Relaxed structures: SnSi3Ge4

In SnSi3Ge4, every Sn atom was replaced by Zr or Pb. Each began in the structure of SnSi3Ge4, and the atoms and the lattice relaxed within its symmetry.

SnSi3Ge4 (Pmm2), relaxed in PBEsol (VASP):
{"group": "Pmm2", "cell": {"a": 4.007, "b": 8.027, "c": 5.678}, "sites": [["Ge", "1c", 0.5, 0, 0.7131], ["Ge", "1d", 0.5, 0.5, 0.7608], ["Ge", "2g", 0, 0.2672, 0.262], ["Si", "1b", 0, 0.5, 0.0015], ["Si", "2h", 0.5, 0.2597, 0.5002], ["Sn", "1a", 0, 0, 0]]}

SnSi3Ge4 (Pmm2), relaxed in r2SCAN (VASP):
{"group": "Pmm2", "cell": {"a": 4.017, "b": 8.05, "c": 5.697}, "sites": [["Ge", "1c", 0.5, 0, 0.7137], ["Ge", "1d", 0.5, 0.5, 0.7607], ["Ge", "2g", 0, 0.2669, 0.2618], ["Si", "1b", 0, 0.5, 0.002], ["Si", "2h", 0.5, 0.2594, 0.5002], ["Sn", "1a", 0, 0, 0.9996]]}

ZrSi3Ge4 (Pmm2), relaxed in r2SCAN (VASP):
{"group": "Pmm2", "cell": {"a": 3.967, "b": 8.122, "c": 5.808}, "sites": [["Ge", "1c", 0.5, 0, 0.6976], ["Ge", "1d", 0.5, 0.5, 0.7673], ["Ge", "2g", 0, 0.2675, 0.2635], ["Si", "1b", 0, 0.5, 0.0075], ["Si", "2h", 0.5, 0.2648, 0.5023], ["Zr", "1a", 0, 0, 0.9961]]}

PbSi3Ge4 (Pmm2), relaxed in r2SCAN (VASP):
{"group": "Pmm2", "cell": {"a": 4.037, "b": 8.104, "c": 5.759}, "sites": [["Ge", "1c", 0.5, 0, 0.7017], ["Ge", "1d", 0.5, 0.5, 0.7633], ["Ge", "2g", 0, 0.273, 0.2658], ["Pb", "1a", 0, 0, 0.0014], ["Si", "1b", 0, 0.5, 0.0016], ["Si", "2h", 0.5, 0.262, 0.5003]]}
